Relaxed structures: K2TlVSe4

Films of K2TlVSe4 were cut with (001) or (100) faces. Each has the bulk's composition, and bare surfaces. The in-plane lattice was held at the bulk's, and all atoms relaxed.

K2TlVSe4 (I-42m), relaxed in HSE06 (VASP):
{"group": "I-42m", "cell": {"a": 8.016, "c": 7.797}, "sites": [["K", "4c", 0, 0.5, 0], ["Se", "8i", 0.1602, 0.1602, 0.6753], ["Tl", "2a", 0, 0, 0], ["V", "2b", 0, 0, 0.5]]}

The (001) surface of K2TlVSe4 (I-42m), 7.6 Å film, relaxed in HSE06 (VASP):
16
Lattice="8.0149 0 0 0 8.0149 0 0 0 19.6026" pbc="T T F"
Se 6.739 1.276 6.179
Se 1.276 6.739 6.179
K 4.007 0 7.417
K 0 4.007 7.417
V 0 0 7.467
Tl 4.007 4.007 8.609
Se 1.339 1.339 8.829
Se 6.676 6.676 8.829
Se 5.347 2.668 10.773
Se 2.668 5.347 10.773
Tl 0 0 10.994
V 4.007 4.007 12.135
K 4.007 0 12.185
K 0 4.007 12.185
Se 2.731 2.731 13.424
Se 5.284 5.284 13.424

The (100) surface of K2TlVSe4 (I-42m), 7.8 Å film, relaxed in HSE06 (VASP):
16
Lattice="8.0149 0 0 0 7.795 0 0 0 19.4773" pbc="T T F"
Se 2.604 1.227 6.373
Se 5.411 6.568 6.373
Tl 4.007 3.898 7.24
V 4.007 0 7.623
K 0 3.898 7.953
K 0 0 8.227
Se 5.204 1.531 8.873
Se 2.811 6.264 8.873
Se 1.197 2.366 10.604
Se 6.818 5.429 10.604
K 4.007 3.898 11.25
K 4.007 0 11.524
V 0 3.898 11.854
Tl 0 0 12.238
Se 6.611 2.671 13.104
Se 1.404 5.124 13.104

The (100) surface of K2TlVSe4 (I-42m), 7.8 Å film, relaxed in PBEsol (VASP):
16
Lattice="7.8321 0 0 0 7.6314 0 0 0 19.4773" pbc="T T F"
Se 2.547 1.298 6.487
Se 5.285 6.334 6.487
Tl 3.916 3.816 7.475
V 3.916 0 7.741
K 0 3.816 7.854
K 0 0 8.19
Se 5.135 1.509 8.996
Se 2.697 6.122 8.996
Se 1.219 2.306 10.481
Se 6.613 5.325 10.481
K 3.916 3.816 11.287
K 3.916 0 11.623
V 0 3.816 11.736
Tl 0 0 12.002
Se 6.463 2.518 12.99
Se 1.369 5.113 12.99

The (100) surface of K2TlVSe4 (I-42m), 7.8 Å film, relaxed in r2SCAN (VASP):
16
Lattice="7.9427 0 0 0 7.7672 0 0 0 19.4773" pbc="T T F"
Se 2.562 1.256 6.431
Se 5.381 6.511 6.431
Tl 3.971 3.884 7.351
V 3.971 0 7.686
K 0 3.884 7.86
K 0 0 8.234
Se 5.178 1.525 8.953
Se 2.764 6.242 8.953
Se 1.207 2.359 10.524
Se 6.736 5.409 10.524
K 3.971 3.884 11.243
K 3.971 0 11.617
V 0 3.884 11.791
Tl 0 0 12.126
Se 6.533 2.628 13.046
Se 1.41 5.14 13.046
